Relaxed structures: Ag9Cu

Hydrostatic pressure was applied to Ag9Cu. The atoms and the lattice relaxed at each pressure.

Ag9Cu (C2/m), at 4 GPa, relaxed in r2SCAN (VASP):
{"group": "C2/m", "cell": {"a": 20.036, "b": 2.836, "c": 5.765, "beta": 98.3}, "sites": [["Ag", "2c", 0, 0, 0.5], ["Ag", "4i", 0.0954, 0.5, 0.2891], ["Ag", "4i", 0.0957, 0.5, 0.8062], ["Ag", "4i", 0.1973, 0, 0.5975], ["Ag", "4i", 0.1997, 0, 0.1013], ["Cu", "2a", 0, 0, 0]]}

Ag9Cu (C2/m), at 4 GPa, relaxed in PBEsol (VASP):
{"group": "C2/m", "cell": {"a": 19.792, "b": 2.806, "c": 5.698, "beta": 98.27}, "sites": [["Ag", "2c", 0, 0, 0.5], ["Ag", "4i", 0.0957, 0.5, 0.2899], ["Ag", "4i", 0.096, 0.5, 0.8057], ["Ag", "4i", 0.1976, 0, 0.5977], ["Ag", "4i", 0.1997, 0, 0.1011], ["Cu", "2a", 0, 0, 0]]}

Ag9Cu (C2/m), at 8 GPa, relaxed in r2SCAN (VASP):
{"group": "C2/m", "cell": {"a": 19.825, "b": 2.811, "c": 5.711, "beta": 98.3}, "sites": [["Ag", "2c", 0, 0, 0.5], ["Ag", "4i", 0.0954, 0.5, 0.2892], ["Ag", "4i", 0.0957, 0.5, 0.8061], ["Ag", "4i", 0.1974, 0, 0.5975], ["Ag", "4i", 0.1998, 0, 0.1013], ["Cu", "2a", 0, 0, 0]]}

Ag9Cu (C2/m), at 8 GPa, relaxed in PBEsol (VASP):
{"group": "C2/m", "cell": {"a": 19.617, "b": 2.784, "c": 5.647, "beta": 98.27}, "sites": [["Ag", "2c", 0, 0, 0.5], ["Ag", "4i", 0.0957, 0.5, 0.29], ["Ag", "4i", 0.096, 0.5, 0.8056], ["Ag", "4i", 0.1976, 0, 0.5977], ["Ag", "4i", 0.1997, 0, 0.1012], ["Cu", "2a", 0, 0, 0]]}

Ag9Cu (C2/m), at 16 GPa, relaxed in r2SCAN (VASP):
{"group": "C2/m", "cell": {"a": 19.489, "b": 2.772, "c": 5.623, "beta": 98.29}, "sites": [["Ag", "2c", 0, 0, 0.5], ["Ag", "4i", 0.0955, 0.5, 0.2895], ["Ag", "4i", 0.0958, 0.5, 0.8059], ["Ag", "4i", 0.1974, 0, 0.5974], ["Ag", "4i", 0.1998, 0, 0.1013], ["Cu", "2a", 0, 0, 0]]}

Ag9Cu (C2/m), at 16 GPa, relaxed in PBEsol (VASP):
{"group": "C2/m", "cell": {"a": 19.327, "b": 2.747, "c": 5.563, "beta": 98.28}, "sites": [["Ag", "2c", 0, 0, 0.5], ["Ag", "4i", 0.0958, 0.5, 0.2902], ["Ag", "4i", 0.0961, 0.5, 0.8054], ["Ag", "4i", 0.1976, 0, 0.5976], ["Ag", "4i", 0.1997, 0, 0.1012], ["Cu", "2a", 0, 0, 0]]}
